Relaxed structures: YPt2Cu

One point defect at a time was put into YPt2Cu: Y-on-Cu antisite; Cu-on-Y antisite; H interstitial. The perfect cell has 32 atoms. Its lattice was held, and the atoms relaxed.

YPt2Cu (P4/mmm), relaxed in r2SCAN+D3(BJ):
{"group": "P4/mmm", "cell": {"a": 4.102, "c": 3.897}, "sites": [["Cu", "1c", 0.5, 0.5, 0], ["Pt", "2e", 0, 0.5, 0.5], ["Y", "1a", 0, 0, 0]]}

A neutral Y-on-Cu antisite in YPt2Cu (P4/mmm), 32-atom cell, relaxed in r2SCAN:
{"group": "I4/mmm", "cell": {"a": 8.255, "c": 15.672}, "sites": [["Cu", "2a", 0, 0, 0], ["Cu", "4c", 0, 0.5, 0], ["Cu", "4d", 0, 0.5, 0.25], ["Cu", "4e", 0, 0, 0.2618], ["Pt", "16n", 0, 0.2461, 0.1283], ["Pt", "16n", 0, 0.2646, 0.377], ["Y", "2b", 0, 0, 0.5], ["Y", "8f", 0.25, 0.25, 0.25], ["Y", "8h", 0.2364, 0.2364, 0]]}

A neutral Y-on-Cu antisite in YPt2Cu (P4/mmm), 32-atom cell, relaxed in PBEsol:
{"group": "I4/mmm", "cell": {"a": 8.162, "c": 15.633}, "sites": [["Cu", "2b", 0, 0, 0.5], ["Cu", "4c", 0, 0.5, 0], ["Cu", "4d", 0, 0.5, 0.25], ["Cu", "4e", 0, 0, 0.2403], ["Pt", "16n", 0, 0.2465, 0.3719], ["Pt", "16n", 0, 0.2633, 0.1235], ["Y", "2a", 0, 0, 0], ["Y", "8f", 0.25, 0.25, 0.25], ["Y", "8h", 0.237, 0.237, 0.5]]}

A neutral Y-on-Cu antisite in YPt2Cu (P4/mmm), 32-atom cell, relaxed in r2SCAN+D3(BJ):
{"group": "I4/mmm", "cell": {"a": 8.203, "c": 15.588}, "sites": [["Cu", "2a", 0, 0, 0], ["Cu", "4c", 0, 0.5, 0], ["Cu", "4d", 0, 0.5, 0.25], ["Cu", "4e", 0, 0, 0.2609], ["Pt", "16n", 0, 0.2463, 0.1282], ["Pt", "16n", 0, 0.2639, 0.3767], ["Y", "2b", 0, 0, 0.5], ["Y", "8f", 0.25, 0.25, 0.25], ["Y", "8h", 0.2368, 0.2368, 0]]}

A neutral Cu-on-Y antisite in YPt2Cu (P4/mmm), 32-atom cell, relaxed in r2SCAN:
{"group": "I4/mmm", "cell": {"a": 8.255, "c": 15.672}, "sites": [["Cu", "2a", 0, 0, 0], ["Cu", "8f", 0.25, 0.25, 0.25], ["Cu", "8h", 0.2403, 0.2403, 0], ["Pt", "16n", 0, 0.2436, 0.1206], ["Pt", "16n", 0, 0.2501, 0.3751], ["Y", "2b", 0, 0, 0.5], ["Y", "4c", 0, 0.5, 0], ["Y", "4d", 0, 0.5, 0.25], ["Y", "4e", 0, 0, 0.2492]]}

A neutral Cu-on-Y antisite in YPt2Cu (P4/mmm), 32-atom cell, relaxed in PBEsol:
{"group": "I4/mmm", "cell": {"a": 8.162, "c": 15.633}, "sites": [["Cu", "2a", 0, 0, 0], ["Cu", "8f", 0.25, 0.25, 0.25], ["Cu", "8h", 0.241, 0.241, 0], ["Pt", "16n", 0, 0.2439, 0.1209], ["Pt", "16n", 0, 0.2503, 0.3752], ["Y", "2b", 0, 0, 0.5], ["Y", "4c", 0, 0.5, 0], ["Y", "4d", 0, 0.5, 0.25], ["Y", "4e", 0, 0, 0.2494]]}

A neutral Cu-on-Y antisite in YPt2Cu (P4/mmm), 32-atom cell, relaxed in r2SCAN+D3(BJ):
{"group": "I4/mmm", "cell": {"a": 8.203, "c": 15.588}, "sites": [["Cu", "2a", 0, 0, 0], ["Cu", "8f", 0.25, 0.25, 0.25], ["Cu", "8h", 0.2409, 0.2409, 0], ["Pt", "16n", 0, 0.2437, 0.1207], ["Pt", "16n", 0, 0.2501, 0.3751], ["Y", "2b", 0, 0, 0.5], ["Y", "4c", 0, 0.5, 0], ["Y", "4d", 0, 0.5, 0.25], ["Y", "4e", 0, 0, 0.2492]]}

A neutral H interstitial in YPt2Cu (P4/mmm), 32-atom cell, relaxed in r2SCAN:
33
Lattice="0 8.255 0 -8.255 0 0 -4.1275 4.1275 7.8359" pbc="T T T"
Y -8.256 0.03 0.011
Cu -6.198 2.075 0.003
Cu -2.074 2.069 0.024
Y -8.25 4.127 0.004
Y -4.152 4.134 0.011
Cu -6.191 6.207 0.024
Cu -2.102 6.235 0.142
Pt -8.267 2.083 1.958
Pt -4.14 2.075 1.964
Pt -6.206 4.145 1.958
Pt -2.069 4.137 1.951
Pt -8.259 6.201 1.951
Pt -4.148 6.214 1.953
Pt -6.197 8.273 1.964
Pt -2.081 8.281 1.953
Cu -6.207 2.085 3.865
Cu -2.07 2.082 3.891
Y -8.261 4.138 3.919
Y -4.137 4.16 3.896
Cu -6.205 6.203 3.891
Cu -2.071 6.204 3.903
Y -8.282 8.269 3.896
Y -4.131 8.264 3.915
Pt -6.189 4.148 5.872
Pt -10.32 4.153 5.865
Pt -8.275 6.198 5.865
Pt -4.123 6.197 5.873
Pt -6.244 8.146 5.863
Pt -10.319 8.256 5.873
Pt -8.271 10.322 5.872
Pt -4.013 10.376 5.863
H -5.498 9.631 6.385
Y -8.27 4.147 7.824

A neutral H interstitial in YPt2Cu (P4/mmm), 32-atom cell, relaxed in PBEsol:
33
Lattice="0 8.1617 0 -8.1617 0 0 -4.0808 4.0808 7.8167" pbc="T T T"
Y -8.159 0.023 0.008
Cu -2.046 2.043 0.015
Cu -6.128 2.052 0.003
Y -4.099 4.083 0.008
Y 0.001 4.085 0
Cu -6.119 6.132 0.015
Cu -2.078 6.164 0.157
Pt -8.17 2.057 1.95
Pt -6.133 4.094 1.95
Pt -2.043 4.086 1.949
Pt -8.161 6.129 1.949
Pt -4.101 6.138 1.949
Pt -2.052 8.187 1.949
Pt -4.09 2.05 1.958
Pt -6.126 8.176 1.958
Cu -6.13 2.054 3.864
Cu -2.043 2.055 3.885
Y -8.163 4.087 3.908
Y -4.088 4.109 3.889
Cu -6.131 6.129 3.885
Cu -2.043 6.129 3.895
Y -8.184 8.174 3.889
Y -4.078 8.164 3.902
Pt -6.16 8.065 5.842
Pt -3.979 10.246 5.842
Pt -10.2 4.101 5.852
Pt -6.118 4.099 5.86
Pt -8.177 6.125 5.852
Pt -4.073 6.124 5.86
Pt -10.2 8.159 5.86
Pt -8.175 10.204 5.86
H -5.526 9.612 6.368
Y -8.175 4.1 7.808

A neutral H interstitial in YPt2Cu (P4/mmm), 32-atom cell, relaxed in r2SCAN+D3(BJ):
33
Lattice="0 8.2032 0 -8.2032 0 0 -4.1016 4.1016 7.7938" pbc="T T T"
Y -8.203 0.028 0.009
Cu -6.159 2.063 0.002
Cu -2.06 2.055 0.02
Y -8.199 4.103 0.003
Y -4.124 4.107 0.009
Cu -6.152 6.167 0.02
Cu -2.091 6.198 0.139
Pt -8.214 2.07 1.946
Pt -6.166 4.117 1.946
Pt -2.056 4.111 1.941
Pt -8.207 6.162 1.941
Pt -4.122 6.174 1.942
Pt -2.067 8.229 1.942
Pt -4.114 2.062 1.953
Pt -6.159 8.221 1.953
Cu -6.166 2.069 3.855
Cu -2.056 2.069 3.871
Y -8.207 4.111 3.896
Y -4.111 4.134 3.875
Cu -6.165 6.163 3.871
Cu -2.057 6.164 3.882
Y -8.23 8.218 3.875
Y -4.103 8.21 3.892
Pt -10.254 4.126 5.833
Pt -6.15 4.121 5.841
Pt -8.222 6.158 5.833
Pt -4.097 6.158 5.841
Pt -6.202 8.099 5.827
Pt -10.254 8.204 5.841
Pt -8.217 10.257 5.841
Pt -3.992 10.309 5.827
H -5.475 9.582 6.374
Y -8.219 4.122 7.782
